Relaxed structures: Y6VO12

One point defect at a time was put into Y6VO12: Y vacancy; Li interstitial. The perfect cell has 38 atoms. Its lattice was held, and the atoms relaxed.

Y6VO12 (R-3), spin-polarized, relaxed in r2SCAN:
{"group": "R-3", "cell": {"a": 9.661, "c": 9.263}, "sites": [["O", "18f", 0.0377, 0.8125, 0.4023], ["O", "18f", 0.0423, 0.8576, 0.891], ["V", "3a", 0, 0, 0], ["Y", "18f", 0.052, 0.7896, 0.6508]]}

Y6VO12 (R-3), spin-polarized, relaxed in r2SCAN+rVV10:
{"group": "R-3", "cell": {"a": 9.637, "c": 9.236}, "sites": [["O", "18f", 0.038, 0.8129, 0.4022], ["O", "18f", 0.0428, 0.8578, 0.8908], ["V", "3a", 0, 0, 0], ["Y", "18f", 0.0522, 0.7896, 0.6509]]}

A neutral Y vacancy in Y6VO12 (R-3), 38-atom cell, spin-polarized, relaxed in r2SCAN:
37
Lattice="4.8307 2.789 -6.1755 -4.8307 2.789 -6.1755 0 5.578 6.1755" pbc="T T T"
O 2.019 5.186 -8.712
O -1.267 3.939 -8.595
O -0.643 7.271 -8.596
O 1.276 7.132 -6.864
O 0.78 3.675 -6.784
O -2.003 5.989 -6.841
Y -1.475 3.865 -6.324
Y 2.252 5.141 -6.312
V 0.036 11.086 -6.089
O 3.294 3.269 -5.156
O -3.649 4.081 -5.226
O 0.498 9.809 -5.051
O -1.045 4.416 -4.096
O -0.42 7.138 -4.089
O 1.569 5.153 -3.957
Y -0.744 2.14 -3.315
Y -2.559 7.907 -3.25
V -0.063 5.749 -3.237
Y -3.246 4.5 -2.993
Y 3.316 6.499 -3.033
Y 2.528 3.111 -2.937
Y 0.766 8.959 -2.848
O 0.46 3.643 -2.062
O -1.584 5.938 -2.104
O 1.087 6.738 -2.035
O 3.747 7.517 -1.071
O -0.533 1.846 -1.017
O -3.272 8.04 -1.015
Y -2.407 6.125 0.077
Y 1.573 7.312 0.113
Y 0.727 3.39 0.195
O 2.01 5.172 0.617
O -0.791 7.47 0.585
O -1.396 4.127 0.716
O 1.291 7.033 2.329
O -2.021 5.751 2.36
O 0.66 3.646 2.522

A neutral Y vacancy in Y6VO12 (R-3), 38-atom cell, spin-polarized, relaxed in PBEsol:
37
Lattice="4.8014 2.7721 -6.1387 -4.8014 2.7721 -6.1387 0 5.5442 6.1387" pbc="T T T"
O -0.623 7.315 -8.659
O 1.976 5.199 -8.595
O -1.276 3.949 -8.53
O 1.301 7.068 -6.863
O -2.015 5.906 -6.796
O 0.75 3.622 -6.724
Y -1.495 3.817 -6.273
Y 2.243 5.099 -6.255
V 0.061 10.984 -6.072
O -3.632 4.038 -5.184
O 3.254 3.217 -5.133
O 0.495 9.715 -5.009
O -1.051 4.381 -4.068
O -0.427 7.128 -4.065
O 1.555 5.134 -3.953
Y -0.751 2.133 -3.279
V -0.077 5.732 -3.2
Y -2.524 7.885 -3.248
Y 3.265 6.527 -3.103
Y -3.228 4.512 -2.965
Y 2.527 3.145 -2.917
Y 0.766 8.912 -2.81
O 0.469 3.653 -2.063
O -1.561 5.923 -2.084
O 1.093 6.709 -2.031
O 3.735 7.433 -1.071
O -0.526 1.764 -1.028
O -3.231 7.957 -1.001
Y -2.383 5.999 0.144
Y 1.608 7.238 0.119
Y 0.712 3.347 0.17
O 1.966 5.114 0.627
O -0.764 7.39 0.581
O -1.359 4.032 0.686
O 1.288 7.024 2.332
O -2.034 5.82 2.417
O 0.658 3.671 2.489

A neutral Y vacancy in Y6VO12 (R-3), 38-atom cell, spin-polarized, relaxed in r2SCAN+rVV10:
37
Lattice="4.8185 2.7819 -6.1573 -4.8185 2.7819 -6.1573 0 5.5639 6.1573" pbc="T T T"
O 2.014 5.17 -8.683
O -1.264 3.933 -8.57
O -0.642 7.249 -8.55
O 0.777 3.662 -6.762
O -1.983 5.987 -6.815
O 1.252 7.114 -6.844
Y -1.469 3.854 -6.304
Y 2.242 5.131 -6.295
V 0.037 11.065 -6.071
O -3.638 4.074 -5.21
O 3.287 3.268 -5.135
O 0.492 9.785 -5.034
O -1.045 4.398 -4.085
O -0.414 7.119 -4.082
O 1.566 5.134 -3.95
Y -0.744 2.128 -3.308
V -0.062 5.728 -3.226
Y -2.547 7.884 -3.247
Y -3.239 4.488 -2.982
Y 3.308 6.479 -3.021
Y 2.52 3.105 -2.931
Y 0.765 8.931 -2.841
O 0.459 3.646 -2.055
O -1.584 5.921 -2.098
O 1.084 6.712 -2.027
O 3.73 7.509 -1.072
O -0.528 1.846 -1.015
O -3.266 8.023 -1.017
Y -2.411 6.107 0.074
Y 1.572 7.289 0.114
Y 0.727 3.391 0.197
O 2.026 5.155 0.606
O -0.79 7.444 0.579
O -1.392 4.119 0.715
O -2.016 5.731 2.35
O 1.287 7.014 2.323
O 0.658 3.639 2.516

A neutral Li interstitial in Y6VO12 (R-3), 38-atom cell, spin-polarized, relaxed in r2SCAN:
{"group": "R3", "cell": {"a": 9.661, "c": 18.527}, "sites": [["Li", "3a", 0, 0, 0.616], ["O", "9b", 0.0295, 0.8099, 0.3018], ["O", "9b", 0.0376, 0.8551, 0.5564], ["O", "9b", 0.0386, 0.8107, 0.7994], ["O", "9b", 0.0505, 0.8659, 0.0576], ["O", "9b", 0.1393, 0.4395, 0.8687], ["O", "9b", 0.1565, 0.4539, 0.3645], ["O", "9b", 0.1795, 0.0341, 0.4436], ["O", "9b", 0.1853, 0.0454, 0.9468], ["V", "3a", 0, 0, 0.0046], ["V", "3a", 0, 0, 0.4864], ["Y", "9b", 0.047, 0.7882, 0.1797], ["Y", "9b", 0.0547, 0.6103, 0.3443], ["Y", "9b", 0.1143, 0.406, 0.9896], ["Y", "9b", 0.1267, 0.4093, 0.4926]]}

A neutral Li interstitial in Y6VO12 (R-3), 38-atom cell, spin-polarized, relaxed in PBEsol:
{"group": "R3", "cell": {"a": 9.603, "c": 18.416}, "sites": [["Li", "3a", 0, 0, 0.6175], ["O", "9b", 0.0302, 0.8106, 0.3017], ["O", "9b", 0.0378, 0.8548, 0.5565], ["O", "9b", 0.0388, 0.8107, 0.7993], ["O", "9b", 0.0513, 0.8656, 0.0577], ["O", "9b", 0.1402, 0.4395, 0.8687], ["O", "9b", 0.157, 0.4544, 0.3645], ["O", "9b", 0.1807, 0.0341, 0.4436], ["O", "9b", 0.186, 0.0456, 0.9465], ["V", "3a", 0, 0, 0.0042], ["V", "3a", 0, 0, 0.4869], ["Y", "9b", 0.0476, 0.788, 0.1798], ["Y", "9b", 0.054, 0.6102, 0.3445], ["Y", "9b", 0.1137, 0.4052, 0.9895], ["Y", "9b", 0.1262, 0.409, 0.492]]}

A neutral Li interstitial in Y6VO12 (R-3), 38-atom cell, spin-polarized, relaxed in r2SCAN+rVV10:
{"group": "R3", "cell": {"a": 9.637, "c": 18.472}, "sites": [["Li", "3a", 0, 0, 0.6173], ["O", "9b", 0.0298, 0.8104, 0.3019], ["O", "9b", 0.0381, 0.8556, 0.5565], ["O", "9b", 0.0388, 0.8108, 0.7993], ["O", "9b", 0.0515, 0.8664, 0.0576], ["O", "9b", 0.14, 0.4396, 0.8686], ["O", "9b", 0.1573, 0.4546, 0.3643], ["O", "9b", 0.1803, 0.0348, 0.4437], ["O", "9b", 0.1854, 0.0458, 0.9466], ["V", "3a", 0, 0, 0.0043], ["V", "3a", 0, 0, 0.487], ["Y", "9b", 0.0477, 0.7885, 0.1795], ["Y", "9b", 0.0543, 0.6102, 0.3442], ["Y", "9b", 0.1143, 0.4058, 0.9897], ["Y", "9b", 0.1265, 0.4091, 0.4925]]}
